Relaxed structures: BaMgSeSO8

Hydrostatic pressure was applied to BaMgSeSO8. The atoms and the lattice relaxed at each pressure.

BaMgSeSO8 (R3), relaxed in HSE06 (VASP):
{"group": "R3", "cell": {"a": 4.975, "c": 22.629}, "sites": [["Ba", "3a", 0, 0, 0.0034], ["Mg", "3a", 0, 0, 0.4978], ["O", "3a", 0, 0, 0.3139], ["O", "3a", 0, 0, 0.6925], ["O", "9b", 0.0094, 0.3611, 0.8874], ["O", "9b", 0.0684, 0.6961, 0.4439], ["S", "3a", 0, 0, 0.7577], ["Se", "3a", 0, 0, 0.241]]}

BaMgSeSO8 (R3), at 2.5 GPa, relaxed in HSE06 (VASP):
{"group": "R3", "cell": {"a": 4.927, "c": 22.017}, "sites": [["Ba", "3a", 0, 0, 0.003], ["Mg", "3a", 0, 0, 0.4976], ["O", "3a", 0, 0, 0.3169], ["O", "3a", 0, 0, 0.6897], ["O", "9b", 0.0087, 0.3558, 0.8881], ["O", "9b", 0.0627, 0.6902, 0.4433], ["S", "3a", 0, 0, 0.7565], ["Se", "3a", 0, 0, 0.2422]]}

BaMgSeSO8 (R3), at 2.5 GPa, relaxed in PBEsol (VASP):
{"group": "R3", "cell": {"a": 4.908, "c": 21.646}, "sites": [["Ba", "3a", 0, 0, 0.0025], ["Mg", "3a", 0, 0, 0.4973], ["O", "3a", 0, 0, 0.3205], ["O", "3a", 0, 0, 0.6864], ["O", "9b", 0.0051, 0.3461, 0.8889], ["O", "9b", 0.0539, 0.6832, 0.4426], ["S", "3a", 0, 0, 0.7551], ["Se", "3a", 0, 0, 0.2434]]}

BaMgSeSO8 (R3), at 2.5 GPa, relaxed in r2SCAN (VASP):
{"group": "R3", "cell": {"a": 4.924, "c": 21.713}, "sites": [["Ba", "3a", 0, 0, 0.0026], ["Mg", "3a", 0, 0, 0.4974], ["O", "3a", 0, 0, 0.319], ["O", "3a", 0, 0, 0.6878], ["O", "9b", 0.0066, 0.3517, 0.8883], ["O", "9b", 0.0591, 0.6877, 0.4432], ["S", "3a", 0, 0, 0.7559], ["Se", "3a", 0, 0, 0.2427]]}

BaMgSeSO8 (R3), at 5 GPa, relaxed in HSE06 (VASP):
{"group": "R3", "cell": {"a": 4.888, "c": 21.552}, "sites": [["Ba", "3a", 0, 0, 0.0027], ["Mg", "3a", 0, 0, 0.4974], ["O", "3a", 0, 0, 0.3192], ["O", "3a", 0, 0, 0.6876], ["O", "9b", 0.0081, 0.3517, 0.8886], ["O", "9b", 0.0583, 0.6857, 0.4429], ["S", "3a", 0, 0, 0.7556], ["Se", "3a", 0, 0, 0.243]]}

BaMgSeSO8 (R3), at 5 GPa, relaxed in PBEsol (VASP):
{"group": "R3", "cell": {"a": 4.869, "c": 21.244}, "sites": [["Ba", "3a", 0, 0, 0.0023], ["Mg", "3a", 0, 0, 0.4971], ["O", "3a", 0, 0, 0.3224], ["O", "3a", 0, 0, 0.6846], ["O", "9b", 0.0044, 0.3424, 0.8892], ["O", "9b", 0.0498, 0.679, 0.4424], ["S", "3a", 0, 0, 0.7545], ["Se", "3a", 0, 0, 0.244]]}

BaMgSeSO8 (R3), at 5 GPa, relaxed in r2SCAN (VASP):
{"group": "R3", "cell": {"a": 4.886, "c": 21.322}, "sites": [["Ba", "3a", 0, 0, 0.9976], ["Mg", "3a", 0, 0, 0.5028], ["O", "3a", 0, 0, 0.314], ["O", "3a", 0, 0, 0.6791], ["O", "9b", 0.0148, 0.3392, 0.4447], ["O", "9b", 0.017, 0.7218, 0.2237], ["S", "3a", 0, 0, 0.2448], ["Se", "3a", 0, 0, 0.7567]]}

BaMgSeSO8 (R3), at 7.5 GPa, relaxed in HSE06 (VASP):
{"group": "R3", "cell": {"a": 4.853, "c": 21.193}, "sites": [["Ba", "3a", 0, 0, 0.9975], ["Mg", "3a", 0, 0, 0.5027], ["O", "3a", 0, 0, 0.3141], ["O", "3a", 0, 0, 0.679], ["O", "9b", 0.0151, 0.3408, 0.4445], ["O", "9b", 0.0153, 0.7213, 0.224], ["S", "3a", 0, 0, 0.245], ["Se", "3a", 0, 0, 0.7564]]}

BaMgSeSO8 (R3), at 7.5 GPa, relaxed in PBEsol (VASP):
{"group": "R3", "cell": {"a": 4.835, "c": 20.929}, "sites": [["Ba", "3a", 0, 0, 0.0022], ["Mg", "3a", 0, 0, 0.497], ["O", "3a", 0, 0, 0.3239], ["O", "3a", 0, 0, 0.6832], ["O", "9b", 0.0024, 0.3297, 0.2227], ["O", "9b", 0.0463, 0.6754, 0.4423], ["S", "3a", 0, 0, 0.754], ["Se", "3a", 0, 0, 0.2445]]}

BaMgSeSO8 (R3), at 7.5 GPa, relaxed in r2SCAN (VASP):
{"group": "R3", "cell": {"a": 4.852, "c": 21.011}, "sites": [["Ba", "3a", 0, 0, 0.9977], ["Mg", "3a", 0, 0, 0.5029], ["O", "3a", 0, 0, 0.3153], ["O", "3a", 0, 0, 0.6776], ["O", "9b", 0.0118, 0.3386, 0.4445], ["O", "9b", 0.0137, 0.7184, 0.2239], ["S", "3a", 0, 0, 0.2452], ["Se", "3a", 0, 0, 0.7562]]}

BaMgSeSO8 (R3), at 10 GPa, relaxed in HSE06 (VASP):
{"group": "R3", "cell": {"a": 4.822, "c": 20.892}, "sites": [["Ba", "3a", 0, 0, 0.0023], ["Mg", "3a", 0, 0, 0.4971], ["O", "3a", 0, 0, 0.3225], ["O", "3a", 0, 0, 0.6846], ["O", "9b", 0.0055, 0.3266, 0.2224], ["O", "9b", 0.0514, 0.6787, 0.4426], ["S", "3a", 0, 0, 0.7546], ["Se", "3a", 0, 0, 0.2441]]}

BaMgSeSO8 (R3), at 10 GPa, relaxed in PBEsol (VASP):
{"group": "R3", "cell": {"a": 4.804, "c": 20.663}, "sites": [["Ba", "3a", 0, 0, 0.0021], ["Mg", "3a", 0, 0, 0.4968], ["O", "3a", 0, 0, 0.3252], ["O", "3a", 0, 0, 0.6821], ["O", "9b", 0.0005, 0.3304, 0.2228], ["O", "9b", 0.0432, 0.6722, 0.4423], ["S", "3a", 0, 0, 0.7537], ["Se", "3a", 0, 0, 0.2448]]}

BaMgSeSO8 (R3), at 10 GPa, relaxed in r2SCAN (VASP):
{"group": "R3", "cell": {"a": 4.822, "c": 20.75}, "sites": [["Ba", "3a", 0, 0, 0.0022], ["Mg", "3a", 0, 0, 0.4969], ["O", "3a", 0, 0, 0.3237], ["O", "3a", 0, 0, 0.6835], ["O", "9b", 0.0046, 0.3425, 0.889], ["O", "9b", 0.0488, 0.6774, 0.4427], ["S", "3a", 0, 0, 0.7544], ["Se", "3a", 0, 0, 0.2442]]}
